Cubic Zr7Te from first principles

The starting structure is a calculated one from the Alexandria database (agm003262091).

VASP relaxed the cell in r2SCAN, with PBE PAW potentials (Zr_sv, Te), a 450 eV cutoff, Gaussian smearing of 0.1 eV. That geometry also served for the hybrid HSE06 (VASP). A copy was also relaxed with PBEsol (VASP).

Computing times, on virtual CPUs of a shared Intel Xeon server
Method | k-points | One run
r2SCAN (VASP) | 7×7×7 | not given
r2SCAN (GPAW) | 7×7×7 | 11 min on 8 CPUs
PBEsol (VASP) | 7×7×7 | not given
MS2 (GPAW) | 7×7×7 | 4.4 min on 4 CPUs
HSE06 (VASP) | 6×6×6 | not given
RPA@r2SCAN (VASP) | n/a | not given
One run is the wall time to compute the 8-atom cell from scratch, at fixed geometry with those k-points, plus any analysis of its bands, orbitals and charges, which differs between methods. HSE06 (VASP) takes its exact exchange from every second k-point along each axis. The RPA's time for a cell covers about twenty starts of its program, on the primitive cell and several k-meshes, which count as one run.

r2SCAN: This metal's shear constants change too much with the k-mesh or smearing to give. HSE06 tends to make a metal's bands too wide and its moments too large, so a GGA is often nearer to measurement. The density of states is a broadened average over interpolated bands, and can be 20% or more from the value at the Fermi level itself.

The crystal is cubic (Fm-3m). Its primitive cell in JSON:
{"lattice_angstrom": [[0.0, 4.4867, 4.4867], [4.4867, 0.0, 4.4867], [4.4867, 4.4867, 0.0]], "species": ["Zr", "Zr", "Zr", "Zr", "Zr", "Zr", "Zr", "Te"], "fractional": [[0.0, 0.0, 0.0], [0.5, 0.0, 0.0], [0.5, 0.0, 0.5], [0.0, 0.5, 0.5], [0.0, 0.5, 0.0], [0.5, 0.5, 0.0], [0.0, 0.0, 0.5], [0.5, 0.5, 0.5]]}

At 0 K, PBEsol finds no imaginary vibration at the zone centre. The RPA's numerical error is about 5 meV per atom in a crystal with a clear gap and 15 in one without, or at times three times that, so it doesn't resolve smaller differences. In RPA@r2SCAN (VASP), at the r2SCAN geometry, this crystal's formation energy from the elements is −0.191 eV/atom.

Property | Method and value
Formation energy (eV/atom) | r2SCAN gives −0.193, PBEsol gives −0.218
Volume per atom (Å³) | r2SCAN gives 22.58, PBEsol gives 21.70
Bulk modulus (GPa) | r2SCAN gives 97, PBEsol gives 102
Density of states at E_F (states/eV per atom) | r2SCAN gives 1.07, HSE06 gives 0.87, PBEsol gives 1.10

It has no band gap in r2SCAN, and the states at the Fermi level are mainly Zr d. It has none in HSE06 either.